Relaxed structures: TaNbAsP

One point defect at a time was put into TaNbAsP: P vacancy; Ta-on-Nb antisite. The perfect cell has 36 atoms. Its lattice was held, and the atoms relaxed.

A neutral P vacancy in TaNbAsP (Imm2), 36-atom cell, relaxed in PBE:
{"group": "Imm2", "cell": {"a": 10.121, "b": 10.299, "c": 11.589}, "sites": [["As", "2a", 0, 0, 0.9997], ["As", "4c", 0.1648, 0.5, 0.5033], ["As", "4d", 0, 0.3372, 0.9962], ["As", "8e", 0.1672, 0.1668, 0.5005], ["Nb", "2a", 0, 0, 0.4108], ["Nb", "4c", 0.1691, 0.5, 0.9101], ["Nb", "4d", 0, 0.3334, 0.4123], ["Nb", "8e", 0.1667, 0.1664, 0.9129], ["P", "4c", 0.1675, 0, 0.2481], ["P", "4d", 0, 0.1708, 0.7492], ["P", "8e", 0.1667, 0.334, 0.2486], ["Ta", "2b", 0, 0.5, 0.1709], ["Ta", "4c", 0.1642, 0, 0.6723], ["Ta", "4d", 0, 0.1671, 0.1711], ["Ta", "8e", 0.1697, 0.3318, 0.6726]]}

A neutral Ta-on-Nb antisite in TaNbAsP (Imm2), 36-atom cell, relaxed in PBE:
{"group": "Imm2", "cell": {"a": 10.121, "b": 10.299, "c": 11.589}, "sites": [["As", "2b", 0, 0.5, 0.3334], ["As", "4c", 0.1665, 0, 0.8331], ["As", "4d", 0, 0.1668, 0.3332], ["As", "8e", 0.1668, 0.3334, 0.8331], ["Nb", "4c", 0.1664, 0, 0.2457], ["Nb", "4d", 0, 0.167, 0.7455], ["Nb", "8e", 0.1667, 0.3334, 0.2458], ["P", "2a", 0, 0, 0.0822], ["P", "4c", 0.1666, 0.5, 0.5825], ["P", "4d", 0, 0.3333, 0.0824], ["P", "8e", 0.1668, 0.1665, 0.5823], ["Ta", "2a", 0, 0, 0.5048], ["Ta", "2b", 0, 0.5, 0.7455], ["Ta", "4c", 0.1664, 0.5, 0.0048], ["Ta", "4d", 0, 0.3331, 0.5049], ["Ta", "8e", 0.1667, 0.1667, 0.0047]]}
